Relaxed structures: Co2PtNi

Hydrostatic pressure was applied to Co2PtNi. The atoms and the lattice relaxed at each pressure.

Co2PtNi (Pmma), at 2 GPa, spin-polarized, relaxed in PBEsol (VASP):
{"group": "Pmma", "cell": {"a": 3.617, "b": 3.563, "c": 7.176}, "sites": [["Co", "2e", 0.25, 0, 0.8882], ["Co", "2f", 0.25, 0.5, 0.1127], ["Ni", "2e", 0.25, 0, 0.3623], ["Pt", "2f", 0.25, 0.5, 0.6373]]}

Co2PtNi (Pmma), at 4 GPa, spin-polarized, relaxed in PBEsol (VASP):
{"group": "Pmma", "cell": {"a": 3.608, "b": 3.553, "c": 7.158}, "sites": [["Co", "2e", 0.25, 0, 0.8883], ["Co", "2f", 0.25, 0.5, 0.1126], ["Ni", "2e", 0.25, 0, 0.3623], ["Pt", "2f", 0.25, 0.5, 0.6373]]}

Co2PtNi (Pmma), at 8 GPa, spin-polarized, relaxed in PBEsol (VASP):
{"group": "Pmma", "cell": {"a": 3.589, "b": 3.536, "c": 7.125}, "sites": [["Co", "2e", 0.25, 0, 0.8884], ["Co", "2f", 0.25, 0.5, 0.1125], ["Ni", "2e", 0.25, 0, 0.3622], ["Pt", "2f", 0.25, 0.5, 0.6373]]}
